Relaxed structures: CuCNS

In CuCNS, one S atom in 8 was replaced by Se, Br or Sb. All runs used one cell of 32 atoms, in which the atoms and the lattice relaxed.

CuCNS (R3m), relaxed in r2SCAN+D3(BJ):
{"group": "R3m", "cell": {"a": 3.751, "c": 16.36}, "sites": [["C", "3a", 0, 0, 0.187], ["Cu", "3a", 0, 0, 0.0011], ["N", "3a", 0, 0, 0.1158], ["S", "3a", 0, 0, 0.2884]]}

Se substituting for S in CuCNS (R3m), 1 in 8, relaxed in r2SCAN:
{"group": "R3m", "cell": {"a": 7.633, "c": 32.844}, "sites": [["C", "3a", 0, 0, 0.4076], ["C", "3a", 0, 0, 0.9072], ["C", "9b", 0.0017, 0.5009, 0.407], ["C", "9b", 0.1702, 0.3405, 0.2393], ["Cu", "3a", 0, 0, 0.0001], ["Cu", "3a", 0, 0, 0.5003], ["Cu", "9b", 0.0018, 0.5009, 0.4999], ["Cu", "9b", 0.1776, 0.3552, 0.332], ["N", "3a", 0, 0, 0.443], ["N", "3a", 0, 0, 0.9426], ["N", "9b", 0.0028, 0.5014, 0.4424], ["N", "9b", 0.174, 0.3479, 0.2747], ["S", "3a", 0, 0, 0.8565], ["S", "9b", 0.0002, 0.5001, 0.8554], ["S", "9b", 0.1677, 0.3354, 0.6897], ["Se", "3a", 0, 0, 0.3524]]}

Se substituting for S in CuCNS (R3m), 1 in 8, relaxed in PBEsol:
{"group": "R3m", "cell": {"a": 7.571, "c": 32.681}, "sites": [["C", "3a", 0, 0, 0.0929], ["C", "3a", 0, 0, 0.5923], ["C", "9b", 0.0071, 0.5035, 0.0941], ["C", "9b", 0.1674, 0.3349, 0.9264], ["Cu", "3a", 0, 0, 0.4996], ["Cu", "3a", 0, 0, 0.9999], ["Cu", "9b", 0.0217, 0.5108, 0.0013], ["Cu", "9b", 0.1675, 0.3349, 0.8334], ["N", "3a", 0, 0, 0.0571], ["N", "3a", 0, 0, 0.5566], ["N", "9b", 0.0145, 0.5072, 0.0583], ["N", "9b", 0.168, 0.336, 0.8905], ["S", "3a", 0, 0, 0.1439], ["S", "9b", 0.0023, 0.5011, 0.6441], ["S", "9b", 0.1668, 0.3336, 0.4783], ["Se", "3a", 0, 0, 0.6479]]}

Se substituting for S in CuCNS (R3m), 1 in 8, relaxed in r2SCAN+D3(BJ):
{"group": "R3m", "cell": {"a": 7.559, "c": 32.809}, "sites": [["C", "3a", 0, 0, 0.4074], ["C", "3a", 0, 0, 0.9073], ["C", "9b", 0.0021, 0.501, 0.4071], ["C", "9b", 0.1704, 0.3408, 0.2392], ["Cu", "3a", 0, 0, 0.0002], ["Cu", "3a", 0, 0, 0.5], ["Cu", "9b", 0.002, 0.501, 0.4999], ["Cu", "9b", 0.1779, 0.3557, 0.3318], ["N", "3a", 0, 0, 0.4428], ["N", "3a", 0, 0, 0.9428], ["N", "9b", 0.0034, 0.5017, 0.4426], ["N", "9b", 0.1743, 0.3486, 0.2747], ["S", "3a", 0, 0, 0.8567], ["S", "9b", 0.0002, 0.5001, 0.8554], ["S", "9b", 0.1678, 0.3356, 0.6898], ["Se", "3a", 0, 0, 0.3523]]}

Se substituting for S in CuCNS (R3m), 1 in 8, relaxed in HSE06:
{"group": "R3m", "cell": {"a": 7.838, "c": 32.927}, "sites": [["C", "3a", 0, 0, 0.4079], ["C", "3a", 0, 0, 0.9068], ["C", "9b", 0.0012, 0.5006, 0.4066], ["C", "9b", 0.1695, 0.3389, 0.2393], ["Cu", "3a", 0, 0, 0.0006], ["Cu", "3a", 0, 0, 0.5012], ["Cu", "9b", 0.0013, 0.5007, 0.5004], ["Cu", "9b", 0.1755, 0.3509, 0.3328], ["N", "3a", 0, 0, 0.4429], ["N", "3a", 0, 0, 0.9419], ["N", "9b", 0.002, 0.501, 0.4418], ["N", "9b", 0.1726, 0.3451, 0.2744], ["S", "3a", 0, 0, 0.8562], ["S", "9b", 0.0003, 0.5001, 0.8554], ["S", "9b", 0.1674, 0.3349, 0.6894], ["Se", "3a", 0, 0, 0.3528]]}

Br substituting for S in CuCNS (R3m), 1 in 8, relaxed in r2SCAN:
{"group": "R3m", "cell": {"a": 7.705, "c": 33.012}, "sites": [["Br", "3a", 0, 0, 0.3562], ["C", "3a", 0, 0, 0.4101], ["C", "3a", 0, 0, 0.9074], ["C", "9b", 0.015, 0.5075, 0.9059], ["C", "9b", 0.1688, 0.3376, 0.7411], ["Cu", "3a", 0, 0, 0.5028], ["Cu", "3a", 0, 0, 0.9997], ["Cu", "9b", 0.0019, 0.501, 0.5002], ["Cu", "9b", 0.2157, 0.1078, 0.6586], ["N", "3a", 0, 0, 0.4452], ["N", "3a", 0, 0, 0.9427], ["N", "9b", 0.008, 0.504, 0.4431], ["N", "9b", 0.0087, 0.5043, 0.9413], ["S", "3a", 0, 0, 0.857], ["S", "9b", 0.0039, 0.5019, 0.8556], ["S", "9b", 0.1733, 0.3466, 0.6908]]}

Br substituting for S in CuCNS (R3m), 1 in 8, relaxed in PBEsol:
{"group": "R3m", "cell": {"a": 7.633, "c": 32.865}, "sites": [["Br", "3a", 0, 0, 0.6446], ["C", "3a", 0, 0, 0.0927], ["C", "3a", 0, 0, 0.5902], ["C", "9b", 0.0041, 0.5021, 0.5922], ["C", "9b", 0.1734, 0.3468, 0.4275], ["Cu", "3a", 0, 0, 0.0003], ["Cu", "3a", 0, 0, 0.4977], ["Cu", "9b", 0.1097, 0.2194, 0.3407], ["Cu", "9b", 0.1675, 0.3349, 0.8331], ["N", "3a", 0, 0, 0.057], ["N", "3a", 0, 0, 0.5548], ["N", "9b", 0.1686, 0.3372, 0.3918], ["N", "9b", 0.1704, 0.3408, 0.8899], ["S", "3a", 0, 0, 0.1434], ["S", "9b", 0.0131, 0.5066, 0.6429], ["S", "9b", 0.1684, 0.3368, 0.4781]]}

Br substituting for S in CuCNS (R3m), 1 in 8, relaxed in r2SCAN+D3(BJ):
{"group": "R3m", "cell": {"a": 7.608, "c": 33.002}, "sites": [["Br", "3a", 0, 0, 0.3558], ["C", "3a", 0, 0, 0.4098], ["C", "3a", 0, 0, 0.9076], ["C", "9b", 0.0166, 0.5083, 0.9058], ["C", "9b", 0.1682, 0.3364, 0.7412], ["Cu", "3a", 0, 0, 0.5024], ["Cu", "3a", 0, 0, 0.9996], ["Cu", "9b", 0.0024, 0.5012, 0.5001], ["Cu", "9b", 0.2191, 0.1095, 0.6586], ["N", "3a", 0, 0, 0.4449], ["N", "3a", 0, 0, 0.9429], ["N", "9b", 0.0097, 0.5049, 0.4432], ["N", "9b", 0.0113, 0.5056, 0.9413], ["S", "3a", 0, 0, 0.8573], ["S", "9b", 0.0038, 0.5019, 0.8557], ["S", "9b", 0.1731, 0.3461, 0.691]]}

Sb substituting for S in CuCNS (R3m), 1 in 8, relaxed in r2SCAN:
{"group": "R3m", "cell": {"a": 7.689, "c": 32.992}, "sites": [["C", "3a", 0, 0, 0.0923], ["C", "3a", 0, 0, 0.5896], ["C", "9b", 0.0199, 0.51, 0.0946], ["C", "9b", 0.1683, 0.3366, 0.9261], ["Cu", "3a", 0, 0, 0.4981], ["Cu", "3a", 0, 0, 0.9994], ["Cu", "9b", 0.0346, 0.5173, 0.0021], ["Cu", "9b", 0.168, 0.336, 0.8333], ["N", "3a", 0, 0, 0.0569], ["N", "3a", 0, 0, 0.5545], ["N", "9b", 0.0419, 0.521, 0.0595], ["N", "9b", 0.1692, 0.3384, 0.8908], ["S", "3a", 0, 0, 0.1428], ["S", "9b", 0.0032, 0.5016, 0.6432], ["S", "9b", 0.167, 0.334, 0.4781], ["Sb", "3a", 0, 0, 0.6528]]}

Sb substituting for S in CuCNS (R3m), 1 in 8, relaxed in PBEsol:
{"group": "R3m", "cell": {"a": 7.615, "c": 32.846}, "sites": [["C", "3a", 0, 0, 0.0924], ["C", "3a", 0, 0, 0.5897], ["C", "9b", 0.0189, 0.5095, 0.0946], ["C", "9b", 0.1681, 0.3361, 0.926], ["Cu", "3a", 0, 0, 0.498], ["Cu", "3a", 0, 0, 0.9995], ["Cu", "9b", 0.0379, 0.5189, 0.0022], ["Cu", "9b", 0.1679, 0.3358, 0.8333], ["N", "3a", 0, 0, 0.0567], ["N", "3a", 0, 0, 0.5542], ["N", "9b", 0.0402, 0.5201, 0.0592], ["N", "9b", 0.1691, 0.3382, 0.8903], ["S", "3a", 0, 0, 0.1432], ["S", "9b", 0.0041, 0.502, 0.6435], ["S", "9b", 0.167, 0.3341, 0.4784], ["Sb", "3a", 0, 0, 0.6529]]}

Sb substituting for S in CuCNS (R3m), 1 in 8, relaxed in r2SCAN+D3(BJ):
{"group": "R3m", "cell": {"a": 7.611, "c": 32.951}, "sites": [["C", "3a", 0, 0, 0.4099], ["C", "3a", 0, 0, 0.908], ["C", "9b", 0.0039, 0.5019, 0.4075], ["C", "9b", 0.1767, 0.3535, 0.2387], ["Cu", "3a", 0, 0, 0.0008], ["Cu", "3a", 0, 0, 0.5014], ["Cu", "9b", 0.0031, 0.5016, 0.5001], ["Cu", "9b", 0.1852, 0.3704, 0.331], ["N", "3a", 0, 0, 0.4451], ["N", "3a", 0, 0, 0.9434], ["N", "9b", 0.0063, 0.5031, 0.4428], ["N", "9b", 0.1881, 0.3762, 0.2737], ["S", "3a", 0, 0, 0.8575], ["S", "9b", 0.0007, 0.5004, 0.8552], ["S", "9b", 0.1685, 0.337, 0.6904], ["Sb", "3a", 0, 0, 0.3467]]}

Sb substituting for S in CuCNS (R3m), 1 in 8, relaxed in HSE06:
{"group": "R3m", "cell": {"a": 7.875, "c": 33.117}, "sites": [["C", "3a", 0, 0, 0.093], ["C", "3a", 0, 0, 0.5887], ["C", "9b", 0.0164, 0.5082, 0.0944], ["C", "9b", 0.1677, 0.3354, 0.9266], ["Cu", "3a", 0, 0, 0.4967], ["Cu", "3a", 0, 0, 0.9995], ["Cu", "9b", 0.03, 0.515, 0.0013], ["Cu", "9b", 0.1677, 0.3354, 0.8331], ["N", "3a", 0, 0, 0.058], ["N", "3a", 0, 0, 0.5539], ["N", "9b", 0.0357, 0.5179, 0.0597], ["N", "9b", 0.1683, 0.3365, 0.8917], ["S", "3a", 0, 0, 0.1433], ["S", "9b", 0.0027, 0.5014, 0.6436], ["S", "9b", 0.1671, 0.3342, 0.4778], ["Sb", "3a", 0, 0, 0.6516]]}
